Computed properties of SrZrO2Se (P4mm)

This crystal was derived from SrZrO2S (P4mm) by replacing S by Se.

How was it computed?
VASP relaxed the cell in r2SCAN, with PBE PAW potentials (O, Se, Sr_sv, Zr_sv), a 520 eV cutoff, Gaussian smearing of 0.02 eV. That geometry also served for the hybrid HSE06 (VASP).

Computing times, on virtual CPUs of a shared Intel Xeon server
Method | k-points | One run
r2SCAN (VASP) | 6×6×4 | 67 s on 1 CPU
TASK (VASP) | 6×6×4 | 67 s on 1 CPU
rSCAN (VASP) | 6×6×4 | 93 s on 1 CPU
DD-r2SCANH (VASP) | 4×4×3 | 4 min on 2 CPUs
HSE06 (VASP) | 4×4×3 | 5.1 min on 2 CPUs
RPA@r2SCAN (VASP) | n/a | 44 min on 16 CPUs
One run is the wall time to compute the 5-atom cell from scratch, at fixed geometry with those k-points, plus any analysis of its bands, orbitals and charges, which differs between methods. One run of DD-r2SCANH (VASP) leaves out the run for its permittivity. Semilocal runs correct the energies, forces and stresses of HSE06 (VASP) for a coarse k-mesh, and a single run's time leaves them out. The RPA's time for a cell covers about twenty starts of its program, on the primitive cell and several k-meshes, which count as one run.

A mobility here is the drift mobility that phonons alone allow, with no impurities, defects or alloy disorder; a Hall mobility can be 0.6 to 2 times that. It is from the Boltzmann equation at the r2SCAN geometry, with bands fitted to a separate HSE06 run and spin–orbit coupling added. The phonons and couplings are PBEsol's, as the program for them takes no meta-GGA. The phonons are adjusted to match the speeds of sound and zone-centre vibrations of r2SCAN (VASP), and PBEsol's permittivity is lowered by a rule tuned to measured ones. In tests with r2SCAN the mobility was 0.7 to 1.2 times the highest measured one for the purest crystals (Si, Ge, GaAs and InP). Across 33 crystals this ratio was typically 1.3, as it was with PBEsol, and between 0.8 and 5 in four cases out of five. A change of under about 10% can be numerical. The HSE06 k-mesh is coarse, which can put its gap about 0.05 eV off.

Where are the atoms?
data_SrZrO2Se
_symmetry_space_group_name_H-M 'P4mm'
_symmetry_Int_Tables_number 99
_cell_length_a 4.014
_cell_length_b 4.014
_cell_length_c 6.074
_cell_angle_alpha 90
_cell_angle_beta 90
_cell_angle_gamma 90
loop_
_atom_site_label
_atom_site_fract_x
_atom_site_fract_y
_atom_site_fract_z
O1 0 0.5 0.2746
Se1 0.5 0.5 0.7902
Sr1 0 0 0.0115
Zr1 0.5 0.5 0.3664

What does the calculation predict?
Method | Band gap (eV) | Formation energy (eV/atom) | Volume per atom (Å³) | Electron mobility at 300 K (mean over directions), in cm²/(V s)
r2SCAN | 2.74 | −3.083 | 19.58 | 47.0
HSE06 | 3.32 | n/a | n/a | n/a

In r2SCAN the gap is indirect; the valence edge is mainly Se p; the conduction edge is mainly Zr d.

What is known of its stability?
At 0 K, r2SCAN finds no imaginary vibration at the zone centre. The RPA's numerical error is about 5 meV per atom in a crystal with a clear gap and 15 in one without, or at times three times that, so it doesn't resolve smaller differences. In RPA@r2SCAN (VASP), at the r2SCAN geometry, this crystal's formation energy from the elements is −3.003 eV/atom.